Relaxed structures: InB3Sb2As2

Biaxial strain was applied to InB3Sb2As2 in the (001) plane. Positive strain is tensile. Indices refer to the conventional cell of the ordered crystal (Amm2). The atoms and the rest of the lattice relaxed, so that the only stress is the imposed one.

InB3Sb2As2 (Amm2), relaxed in r2SCAN (our DFT code):
{"group": "Amm2", "cell": {"a": 3.653, "b": 7.759, "c": 11.003}, "sites": [["As", "4e", 0.5, 0.2195, 0.6337], ["B", "2b", 0.5, 0, 0.5115], ["B", "4d", 0, 0.2418, 0.7397], ["In", "2b", 0.5, 0, 0.0213], ["Sb", "2a", 0, 0, 0.374], ["Sb", "2a", 0, 0, 0.8465]]}

InB3Sb2As2 (Amm2), relaxed in r2SCAN+D3(BJ)-ATM (our DFT code):
{"group": "Amm2", "cell": {"a": 3.633, "b": 7.748, "c": 10.963}, "sites": [["As", "4e", 0.5, 0.219, 0.6335], ["B", "2b", 0.5, 0, 0.5113], ["B", "4d", 0, 0.2417, 0.7396], ["In", "2b", 0.5, 0, 0.0222], ["Sb", "2a", 0, 0, 0.3735], ["Sb", "2a", 0, 0, 0.8466]]}

InB3Sb2As2 (Amm2), -1.5% biaxial strain in the (001) plane, relaxed in r2SCAN (our DFT code):
{"group": "Amm2", "cell": {"a": 3.598, "b": 7.644, "c": 11.121}, "sites": [["As", "4e", 0.5, 0.2202, 0.6342], ["B", "2b", 0.5, 0, 0.5125], ["B", "4d", 0, 0.244, 0.7396], ["In", "2b", 0.5, 0, 0.02], ["Sb", "2a", 0, 0, 0.3745], ["Sb", "2a", 0, 0, 0.8453]]}

InB3Sb2As2 (Amm2), -1.5% biaxial strain in the (001) plane, relaxed in PBEsol (our DFT code):
{"group": "Amm2", "cell": {"a": 3.514, "b": 7.727, "c": 10.986}, "sites": [["As", "4e", 0.5, 0.2148, 0.6333], ["B", "2b", 0.5, 0, 0.5103], ["B", "4d", 0, 0.2425, 0.7397], ["In", "2b", 0.5, 0, 0.0283], ["Sb", "2a", 0, 0, 0.3706], ["Sb", "2a", 0, 0, 0.8448]]}

InB3Sb2As2 (Amm2), -1.5% biaxial strain in the (001) plane, relaxed in r2SCAN+D3(BJ)-ATM (our DFT code):
{"group": "Amm2", "cell": {"a": 3.578, "b": 7.631, "c": 11.082}, "sites": [["As", "4e", 0.5, 0.2199, 0.6341], ["B", "2b", 0.5, 0, 0.5124], ["B", "4d", 0, 0.244, 0.7396], ["In", "2b", 0.5, 0, 0.0207], ["Sb", "2a", 0, 0, 0.3742], ["Sb", "2a", 0, 0, 0.8453]]}

InB3Sb2As2 (Amm2), -1.5% biaxial strain in the (001) plane, relaxed in TM (VASP) (doubtful: it relaxed to a cell whose proportions differ from the given one's by over 8%):
{"group": "Amm2", "cell": {"a": 3.438, "b": 7.903, "c": 10.816}, "sites": [["As", "4e", 0.5, 0.2076, 0.6304], ["B", "2b", 0.5, 0, 0.5057], ["B", "4d", 0, 0.2378, 0.74], ["In", "2b", 0.5, 0, 0.0425], ["Sb", "2a", 0, 0, 0.3634], ["Sb", "2a", 0, 0, 0.8476]]}

InB3Sb2As2 (Amm2), -1.5% biaxial strain in the (001) plane, relaxed in HSE06 (our DFT code):
{"group": "Amm2", "cell": {"a": 3.568, "b": 7.629, "c": 11.068}, "sites": [["As", "4e", 0.5, 0.2195, 0.6343], ["B", "2b", 0.5, 0, 0.5123], ["B", "4d", 0, 0.2445, 0.7398], ["In", "2b", 0.5, 0, 0.021], ["Sb", "2a", 0, 0, 0.3739], ["Sb", "2a", 0, 0, 0.8446]]}

InB3Sb2As2 (Amm2), -3% biaxial strain in the (001) plane, relaxed in r2SCAN (our DFT code):
{"group": "Amm2", "cell": {"a": 3.543, "b": 7.528, "c": 11.23}, "sites": [["As", "4e", 0.5, 0.2211, 0.6348], ["B", "2b", 0.5, 0, 0.5136], ["B", "4d", 0, 0.2461, 0.7396], ["In", "2b", 0.5, 0, 0.0186], ["Sb", "2a", 0, 0, 0.3751], ["Sb", "2a", 0, 0, 0.8441]]}

InB3Sb2As2 (Amm2), -3% biaxial strain in the (001) plane, relaxed in PBEsol (our DFT code):
{"group": "Amm2", "cell": {"a": 3.461, "b": 7.609, "c": 11.14}, "sites": [["As", "4e", 0.5, 0.2156, 0.634], ["B", "2b", 0.5, 0, 0.5118], ["B", "4d", 0, 0.2457, 0.7396], ["In", "2b", 0.5, 0, 0.0264], ["Sb", "2a", 0, 0, 0.3717], ["Sb", "2a", 0, 0, 0.8429]]}

InB3Sb2As2 (Amm2), -3% biaxial strain in the (001) plane, relaxed in r2SCAN+D3(BJ)-ATM (our DFT code):
{"group": "Amm2", "cell": {"a": 3.524, "b": 7.515, "c": 11.194}, "sites": [["As", "4e", 0.5, 0.2207, 0.6347], ["B", "2b", 0.5, 0, 0.5134], ["B", "4d", 0, 0.2463, 0.7396], ["In", "2b", 0.5, 0, 0.0193], ["Sb", "2a", 0, 0, 0.3747], ["Sb", "2a", 0, 0, 0.844]]}

InB3Sb2As2 (Amm2), -3% biaxial strain in the (001) plane, relaxed in TM (VASP) (doubtful: it relaxed to a cell whose proportions differ from the given one's by over 8%):
{"group": "Amm2", "cell": {"a": 3.385, "b": 7.782, "c": 10.956}, "sites": [["As", "4e", 0.5, 0.2075, 0.6312], ["B", "2b", 0.5, 0, 0.5064], ["B", "4d", 0, 0.2397, 0.74], ["In", "2b", 0.5, 0, 0.0406], ["Sb", "2a", 0, 0, 0.3639], ["Sb", "2a", 0, 0, 0.8468]]}

InB3Sb2As2 (Amm2), -3% biaxial strain in the (001) plane, relaxed in HSE06 (our DFT code):
{"group": "Amm2", "cell": {"a": 3.514, "b": 7.512, "c": 11.195}, "sites": [["As", "4e", 0.5, 0.2207, 0.6349], ["B", "2b", 0.5, 0, 0.5137], ["B", "4d", 0, 0.2471, 0.7397], ["In", "2b", 0.5, 0, 0.0191], ["Sb", "2a", 0, 0, 0.3749], ["Sb", "2a", 0, 0, 0.843]]}

InB3Sb2As2 (Amm2), -4.5% biaxial strain in the (001) plane, relaxed in r2SCAN (our DFT code):
{"group": "Amm2", "cell": {"a": 3.489, "b": 7.412, "c": 11.343}, "sites": [["As", "4e", 0.5, 0.2219, 0.6353], ["B", "2b", 0.5, 0, 0.5146], ["B", "4d", 0, 0.2487, 0.7396], ["In", "2b", 0.5, 0, 0.0174], ["Sb", "2a", 0, 0, 0.3756], ["Sb", "2a", 0, 0, 0.8426]]}

InB3Sb2As2 (Amm2), -4.5% biaxial strain in the (001) plane, relaxed in PBEsol (our DFT code):
{"group": "Amm2", "cell": {"a": 3.407, "b": 7.491, "c": 11.293}, "sites": [["As", "4e", 0.5, 0.2164, 0.6346], ["B", "2b", 0.5, 0, 0.5135], ["B", "4d", 0, 0.2488, 0.7394], ["In", "2b", 0.5, 0, 0.0245], ["Sb", "2a", 0, 0, 0.373], ["Sb", "2a", 0, 0, 0.8409]]}

InB3Sb2As2 (Amm2), -4.5% biaxial strain in the (001) plane, relaxed in r2SCAN+D3(BJ)-ATM (our DFT code):
{"group": "Amm2", "cell": {"a": 3.469, "b": 7.399, "c": 11.31}, "sites": [["As", "4e", 0.5, 0.2214, 0.6353], ["B", "2b", 0.5, 0, 0.5146], ["B", "4d", 0, 0.249, 0.7396], ["In", "2b", 0.5, 0, 0.018], ["Sb", "2a", 0, 0, 0.3753], ["Sb", "2a", 0, 0, 0.8424]]}

InB3Sb2As2 (Amm2), -4.5% biaxial strain in the (001) plane, relaxed in TM (VASP) (doubtful: it relaxed to a cell whose proportions differ from the given one's by over 8%):
{"group": "Amm2", "cell": {"a": 3.333, "b": 7.662, "c": 11.132}, "sites": [["As", "4e", 0.5, 0.2093, 0.6322], ["B", "2b", 0.5, 0, 0.509], ["B", "4d", 0, 0.2436, 0.74], ["In", "2b", 0.5, 0, 0.0361], ["Sb", "2a", 0, 0, 0.3663], ["Sb", "2a", 0, 0, 0.8441]]}

InB3Sb2As2 (Amm2), -4.5% biaxial strain in the (001) plane, relaxed in HSE06 (our DFT code):
{"group": "Amm2", "cell": {"a": 3.459, "b": 7.396, "c": 11.299}, "sites": [["As", "4e", 0.5, 0.222, 0.6354], ["B", "2b", 0.5, 0, 0.5149], ["B", "4d", 0, 0.2494, 0.7398], ["In", "2b", 0.5, 0, 0.0172], ["Sb", "2a", 0, 0, 0.3757], ["Sb", "2a", 0, 0, 0.8417]]}

InB3Sb2As2 (Amm2), -4.5% biaxial strain in the (001) plane, other dimensions held, relaxed in r2SCAN (our DFT code):
{"group": "Amm2", "cell": {"a": 3.489, "b": 7.412, "c": 11.0}, "sites": [["As", "4e", 0.5, 0.2199, 0.6349], ["B", "2b", 0.5, 0, 0.5128], ["B", "4d", 0, 0.2482, 0.7398], ["In", "2b", 0.5, 0, 0.0201], ["Sb", "2a", 0, 0, 0.3738], ["Sb", "2a", 0, 0, 0.844]]}

InB3Sb2As2 (Amm2), -4.5% biaxial strain in the (001) plane, other dimensions held, relaxed in PBEsol (our DFT code):
{"group": "Amm2", "cell": {"a": 3.407, "b": 7.491, "c": 10.847}, "sites": [["As", "4e", 0.5, 0.2127, 0.6336], ["B", "2b", 0.5, 0, 0.5094], ["B", "4d", 0, 0.2466, 0.7399], ["In", "2b", 0.5, 0, 0.0303], ["Sb", "2a", 0, 0, 0.3688], ["Sb", "2a", 0, 0, 0.8444]]}

InB3Sb2As2 (Amm2), -4.5% biaxial strain in the (001) plane, other dimensions held, relaxed in r2SCAN+D3(BJ)-ATM (our DFT code):
{"group": "Amm2", "cell": {"a": 3.469, "b": 7.399, "c": 10.963}, "sites": [["As", "4e", 0.5, 0.2193, 0.6348], ["B", "2b", 0.5, 0, 0.5125], ["B", "4d", 0, 0.2484, 0.7398], ["In", "2b", 0.5, 0, 0.021], ["Sb", "2a", 0, 0, 0.3734], ["Sb", "2a", 0, 0, 0.8439]]}

InB3Sb2As2 (Amm2), -4.5% biaxial strain in the (001) plane, other dimensions held, relaxed in TM (VASP) (doubtful: it relaxed to a cell whose proportions differ from the given one's by over 8%):
{"group": "Amm2", "cell": {"a": 3.333, "b": 7.662, "c": 10.655}, "sites": [["As", "4e", 0.5, 0.2044, 0.6302], ["B", "2b", 0.5, 0, 0.5034], ["B", "4d", 0, 0.2396, 0.7404], ["In", "2b", 0.5, 0, 0.0458], ["Sb", "2a", 0, 0, 0.3601], ["Sb", "2a", 0, 0, 0.8496]]}

InB3Sb2As2 (Amm2), -4.5% biaxial strain in the (001) plane, other dimensions held, relaxed in HSE06 (our DFT code):
{"group": "Amm2", "cell": {"a": 3.459, "b": 7.396, "c": 10.948}, "sites": [["As", "4e", 0.5, 0.2195, 0.6349], ["B", "2b", 0.5, 0, 0.5128], ["B", "4d", 0, 0.2489, 0.74], ["In", "2b", 0.5, 0, 0.0206], ["Sb", "2a", 0, 0, 0.3737], ["Sb", "2a", 0, 0, 0.8431]]}
